Crystal record: YHfZr2 (Cmmm)

YHfZr2 was derived from ScHfZr2 (Cmmm) by replacing Sc by Y.

The geometry is from PBEsol (our DFT code, 420 eV cutoff) under symmetry constraints. Values from the machine-learned potential PET-MAD-S 1.6 follow a separate relaxation.

Computing times, on virtual CPUs of a shared AMD EPYC server
Method | k-points | One run
PBEsol (our DFT code) | 8×8×13 | 55 s on 1 CPU
r2SCAN (our DFT code) | 8×8×13 | 89 s on 1 CPU
OFR2 (VASP) | 8×8×13 | not given
HSE06 (our DFT code) | 7×7×11 | 47 s on 6 CPUs
HSE12s (our DFT code) | 7×7×11 | 55 s on 6 CPUs
PET-MAD-S 1.6 | n/a | under 1 s on 1 CPU
One run is the wall time to compute the 4-atom cell from scratch, at fixed geometry with those k-points, plus any analysis of its bands, orbitals and charges, which differs between methods.

The plasma energy is the unscreened one, from the bands' slopes on the Fermi surface, which was sampled on a fine grid of its own, and not on the k-mesh. It is not the plasmon's energy, which is shifted by transitions between bands. Among metals that have been measured, Drude fits to optical data mostly come within 10% of such values for simple and noble metals. They are up to about 40% lower for transition metals and their compounds, and lower still for strongly correlated ones. The mean over directions is a root mean square. Spin-orbit coupling can matter with Hf: in tests on metals with 5d elements, it lowered the plasma energy by 5% typically and 17% at most. The product ρλ of resistivity and mean free path follows from the Fermi surface alone, which was sampled on a fine grid of its own, and not on the k-mesh. It assumes one mean free path λ for all electrons, and gives neither ρ nor λ by itself. The smaller it is, the less resistivity a thin film's or wire's surfaces add. As a guide to real films it is rough: among metals that have been measured, fits to resistivity against thickness match it for some, and are larger for most, at times tenfold. The mean over directions is a harmonic one. Spin-orbit coupling can matter with Hf: in tests on W and Pt, it raised ρλ by 10 to 25%.

The crystal is orthorhombic (Cmmm). Its primitive cell in POSCAR format:
YHfZr2
1.0
3.2217 -4.575 0
3.2217 4.575 0
0 0 3.1965
Y Zr Hf
1 2 1
Direct
0 0 0
0 0.5 0.5
0.5 0 0.5
0.5 0.5 0

Formation energy (eV/atom): PBEsol gives 0.133, PET-MAD-S 1.6 gives 0.127
Volume per atom (Å³): PBEsol gives 23.56, PET-MAD-S 1.6 gives 24.75
Drude plasma energy (mean over directions), in eV: PBEsol gives 5.55
Resistivity times mean free path, ρλ (mean over directions), in 10⁻¹⁶ Ω m²: PBEsol gives 7.09

It has no band gap in PBEsol, and the states at the Fermi level are mainly Zr d and Hf d. It has none in HSE06 or HSE12s either.

At 0 K, PET-MAD-S 1.6 finds no imaginary vibration in a supercell of 64 atoms. In PBEsol it is unstable against its elements.